Relaxed structures: TiIr2B4

In TiIr2B4, every Ir atom was replaced by Fe, Ni or Rh. Each began in the structure of TiIr2B4, and the atoms and the lattice relaxed within its symmetry.

TiIr2B4 (Immm), relaxed in PBEsol (GPAW):
{"group": "Immm", "cell": {"a": 3.157, "b": 3.282, "c": 12.661}, "sites": [["B", "4i", 0, 0, 0.4306], ["B", "4j", 0, 0.5, 0.1455], ["Ir", "4j", 0, 0.5, 0.3177], ["Ti", "2a", 0, 0, 0]]}

TiFe2B4 (Immm), held on the lattice of TiIr2B4, spin-polarized, relaxed in PBEsol (GPAW):
{"group": "Immm", "cell": {"a": 3.157, "b": 3.282, "c": 12.661}, "sites": [["B", "4i", 0, 0, 0.4284], ["B", "4j", 0, 0.5, 0.1462], ["Fe", "4j", 0, 0.5, 0.3134], ["Ti", "2a", 0, 0, 0]]}
